Relaxed structures: CaBiS2Br

In CaBiS2Br, a fraction x of the Ca atoms was replaced by Cd. Every composition used one cell of 10 atoms with 2 of these sites, and the atoms and the lattice relaxed.

CaBiS2Br (C2/m), relaxed in MS-B86bl (VASP):
{"group": "C2/m", "cell": {"a": 13.724, "b": 4.097, "c": 10.379, "beta": 90.73}, "sites": [["Bi", "4i", 0.2159, 0.5, 0.8204], ["Br", "4i", 0.1312, 0.5, 0.4098], ["Ca", "2a", 0, 0, 0], ["Ca", "2c", 0, 0, 0.5], ["S", "4i", 0.0952, 0, 0.7574], ["S", "4i", 0.1447, 0.5, 0.0502]]}

CaBiS2Br (C2/m), relaxed in r2SCAN+rVV10 (our DFT code):
{"group": "C2/m", "cell": {"a": 13.299, "b": 4.039, "c": 10.021, "beta": 90.23}, "sites": [["Bi", "4i", 0.2195, 0.5, 0.8119], ["Br", "4i", 0.1383, 0.5, 0.4152], ["Ca", "2a", 0, 0, 0], ["Ca", "2c", 0, 0, 0.5], ["S", "4i", 0.0924, 0, 0.7529], ["S", "4i", 0.1447, 0.5, 0.0517]]}

CaCdBi2S4Br2 (C2/m), relaxed in PBEsol (our DFT code):
{"group": "C2/m", "cell": {"a": 12.967, "b": 4.021, "c": 9.749, "beta": 90.45}, "sites": [["Bi", "4i", 0.2228, 0.5, 0.1877], ["Br", "4i", 0.1433, 0.5, 0.5769], ["Ca", "2c", 0, 0, 0.5], ["Cd", "2a", 0, 0, 0], ["S", "4i", 0.0861, 0, 0.236], ["S", "4i", 0.143, 0.5, 0.9425]]}

CaCdBi2S4Br2 (C2/m), relaxed in MS-B86bl (VASP):
{"group": "C2/m", "cell": {"a": 13.36, "b": 4.092, "c": 10.145, "beta": 90.3}, "sites": [["Bi", "4i", 0.2181, 0.5, 0.1787], ["Br", "4i", 0.1388, 0.5, 0.5801], ["Ca", "2c", 0, 0, 0.5], ["Cd", "2a", 0, 0, 0], ["S", "4i", 0.0877, 0, 0.2305], ["S", "4i", 0.1433, 0.5, 0.9436]]}

CaCdBi2S4Br2 (C2/m), relaxed in r2SCAN+rVV10 (our DFT code):
{"group": "C2/m", "cell": {"a": 13.003, "b": 4.039, "c": 9.852, "beta": 90.26}, "sites": [["Bi", "4i", 0.2206, 0.5, 0.1871], ["Br", "4i", 0.1427, 0.5, 0.5771], ["Ca", "2c", 0, 0, 0.5], ["Cd", "2a", 0, 0, 0], ["S", "4i", 0.0855, 0, 0.2367], ["S", "4i", 0.1427, 0.5, 0.9441]]}

CdBiS2Br (C2/m), relaxed in MS-B86bl (VASP):
{"group": "C2/m", "cell": {"a": 13.317, "b": 4.046, "c": 9.839, "beta": 91.53}, "sites": [["Bi", "4i", 0.2148, 0.5, 0.8122], ["Br", "4i", 0.1342, 0.5, 0.4315], ["Cd", "2a", 0, 0, 0], ["Cd", "2c", 0, 0, 0.5], ["S", "4i", 0.0819, 0, 0.7609], ["S", "4i", 0.1444, 0.5, 0.0552]]}
